Relaxed structures: SiC

A uniaxial stress strained SiC along [110]. Positive strain is tensile. The atoms and the rest of the lattice relaxed, so that the only stress is the imposed one.

SiC (F-43m), relaxed in PBEsol (GPAW):
{"group": "F-43m", "cell": {"a": 4.364}, "sites": [["C", "4a", 0, 0, 0], ["Si", "4c", 0.25, 0.25, 0.25]]}

SiC (F-43m), relaxed in rSCAN (VASP):
{"group": "F-43m", "cell": {"a": 4.349}, "sites": [["C", "4a", 0, 0, 0], ["Si", "4c", 0.25, 0.25, 0.25]]}

SiC (F-43m), +0.8% uniaxial strain along [110], relaxed in PBEsol (GPAW):
{"group": "Imm2", "cell": {"a": 3.088, "b": 3.111, "c": 4.351}, "sites": [["C", "2a", 0, 0, 0.0004], ["Si", "2b", 0, 0.5, 0.2496]]}

SiC (F-43m), +0.8% uniaxial strain along [110], relaxed in LDA (VASP):
{"group": "Imm2", "cell": {"a": 3.07, "b": 3.093, "c": 4.326}, "sites": [["C", "2a", 0, 0, 0.0004], ["Si", "2b", 0, 0.5, 0.2496]]}

SiC (F-43m), +0.8% uniaxial strain along [110], relaxed in rSCAN (VASP):
{"group": "Imm2", "cell": {"a": 3.077, "b": 3.1, "c": 4.337}, "sites": [["C", "2a", 0, 0, 0.0003], ["Si", "2b", 0, 0.5, 0.2497]]}

SiC (F-43m), +1.6% uniaxial strain along [110], relaxed in PBEsol (GPAW):
{"group": "Imm2", "cell": {"a": 3.089, "b": 3.136, "c": 4.338}, "sites": [["C", "2a", 0, 0, 0.0007], ["Si", "2b", 0, 0.5, 0.2493]]}

SiC (F-43m), +1.6% uniaxial strain along [110], relaxed in LDA (VASP):
{"group": "Imm2", "cell": {"a": 3.072, "b": 3.118, "c": 4.313}, "sites": [["C", "2a", 0, 0, 0.9993], ["Si", "2b", 0, 0.5, 0.7507]]}

SiC (F-43m), +1.6% uniaxial strain along [110], relaxed in rSCAN (VASP):
{"group": "Imm2", "cell": {"a": 3.078, "b": 3.124, "c": 4.325}, "sites": [["C", "2a", 0, 0, 0.9994], ["Si", "2b", 0, 0.5, 0.7506]]}

SiC (F-43m), +2.4% uniaxial strain along [110], relaxed in PBEsol (GPAW):
{"group": "Imm2", "cell": {"a": 3.09, "b": 3.16, "c": 4.324}, "sites": [["C", "2a", 0, 0, 0.9989], ["Si", "2b", 0, 0.5, 0.7511]]}

SiC (F-43m), +2.4% uniaxial strain along [110], relaxed in LDA (VASP):
{"group": "Imm2", "cell": {"a": 3.073, "b": 3.142, "c": 4.3}, "sites": [["C", "2a", 0, 0, 0.9989], ["Si", "2b", 0, 0.5, 0.7511]]}

SiC (F-43m), +2.4% uniaxial strain along [110], relaxed in rSCAN (VASP):
{"group": "Imm2", "cell": {"a": 3.08, "b": 3.149, "c": 4.313}, "sites": [["C", "2a", 0, 0, 0.9991], ["Si", "2b", 0, 0.5, 0.7509]]}

SiC (F-43m), +2.4% uniaxial strain along [110], other dimensions held, relaxed in PBEsol (GPAW):
{"group": "Imm2", "cell": {"a": 3.086, "b": 3.16, "c": 4.364}, "sites": [["C", "2a", 0, 0, 0.9989], ["Si", "2b", 0, 0.5, 0.7511]]}

SiC (F-43m), +2.4% uniaxial strain along [110], other dimensions held, relaxed in LDA (VASP):
{"group": "Imm2", "cell": {"a": 3.069, "b": 3.142, "c": 4.34}, "sites": [["C", "2a", 0, 0, 0.9989], ["Si", "2b", 0, 0.5, 0.7511]]}

SiC (F-43m), +2.4% uniaxial strain along [110], other dimensions held, relaxed in rSCAN (VASP):
{"group": "Imm2", "cell": {"a": 3.075, "b": 3.149, "c": 4.349}, "sites": [["C", "2a", 0, 0, 0.9991], ["Si", "2b", 0, 0.5, 0.7509]]}
